Relaxed structures: LaPd

In LaPd, every Pd atom was replaced by Fe, Ni or Ga. Each began in the structure of LaPd, and the atoms and the lattice relaxed within its symmetry.

LaPd (Cmcm), relaxed in r2SCAN:
{"group": "Cmcm", "cell": {"a": 3.975, "b": 11.145, "c": 4.628}, "sites": [["La", "4c", 0, 0.1344, 0.75], ["Pd", "4c", 0, 0.4119, 0.75]]}

LaPd (Cmcm), relaxed in HSE06:
{"group": "Cmcm", "cell": {"a": 3.974, "b": 10.953, "c": 4.742}, "sites": [["La", "4c", 0, 0.1347, 0.75], ["Pd", "4c", 0, 0.4135, 0.75]]}

LaPd (Cmcm), relaxed in HISS:
{"group": "Cmcm", "cell": {"a": 3.982, "b": 10.946, "c": 4.785}, "sites": [["La", "4c", 0, 0.1344, 0.25], ["Pd", "4c", 0, 0.4139, 0.25]]}

LaFe (Cmcm), spin-polarized, relaxed in PBEsol (doubtful: it relaxed to a cell whose proportions differ from the given one's by over 8%):
{"group": "Cmcm", "cell": {"a": 4.088, "b": 11.511, "c": 3.764}, "sites": [["Fe", "4c", 0, 0.45, 0.25], ["La", "4c", 0, 0.1399, 0.25]]}

LaNi (Cmcm), relaxed in r2SCAN:
{"group": "Cmcm", "cell": {"a": 3.818, "b": 11.021, "c": 4.322}, "sites": [["La", "4c", 0, 0.1328, 0.75], ["Ni", "4c", 0, 0.4268, 0.75]]}

LaNi (Cmcm), relaxed in HSE06:
{"group": "Cmcm", "cell": {"a": 3.826, "b": 10.647, "c": 4.489}, "sites": [["La", "4c", 0, 0.1333, 0.75], ["Ni", "4c", 0, 0.4239, 0.75]]}

LaNi (Cmcm), relaxed in HISS (doubtful: it relaxed to a cell whose proportions differ from the given one's by over 8%):
{"group": "Cmcm", "cell": {"a": 3.842, "b": 10.527, "c": 4.555}, "sites": [["La", "4c", 0, 0.1333, 0.75], ["Ni", "4c", 0, 0.4237, 0.75]]}

LaGa (Cmcm), relaxed in r2SCAN:
{"group": "Cmcm", "cell": {"a": 4.599, "b": 11.48, "c": 4.25}, "sites": [["Ga", "4c", 0, 0.4329, 0.25], ["La", "4c", 0, 0.1388, 0.25]]}

LaGa (Cmcm), relaxed in HSE06:
{"group": "Cmcm", "cell": {"a": 4.606, "b": 11.549, "c": 4.273}, "sites": [["Ga", "4c", 0, 0.4329, 0.25], ["La", "4c", 0, 0.138, 0.25]]}

LaGa (Cmcm), relaxed in HISS:
{"group": "Cmcm", "cell": {"a": 4.623, "b": 11.542, "c": 4.266}, "sites": [["Ga", "4c", 0, 0.4334, 0.25], ["La", "4c", 0, 0.1371, 0.25]]}

LaFe (Cmcm), held on the lattice of LaPd, spin-polarized, relaxed in r2SCAN:
{"group": "Cmcm", "cell": {"a": 3.978, "b": 11.129, "c": 4.631}, "sites": [["Fe", "4c", 0, 0.4531, 0.75], ["La", "4c", 0, 0.1434, 0.75]]}

LaFe (Cmcm), held on the lattice of LaPd, spin-polarized, relaxed in PBEsol:
{"group": "Cmcm", "cell": {"a": 3.925, "b": 10.963, "c": 4.563}, "sites": [["Fe", "4c", 0, 0.4603, 0.75], ["La", "4c", 0, 0.1366, 0.75]]}

LaFe (Cmcm), held on the lattice of LaPd, spin-polarized, relaxed in HSE06:
{"group": "Cmcm", "cell": {"a": 3.974, "b": 10.953, "c": 4.742}, "sites": [["Fe", "4c", 0, 0.4483, 0.75], ["La", "4c", 0, 0.1466, 0.75]]}

LaFe (Cmcm), held on the lattice of LaPd, spin-polarized, relaxed in HISS:
{"group": "Cmcm", "cell": {"a": 3.975, "b": 10.967, "c": 4.785}, "sites": [["Fe", "4c", 0, 0.4458, 0.75], ["La", "4c", 0, 0.1468, 0.75]]}
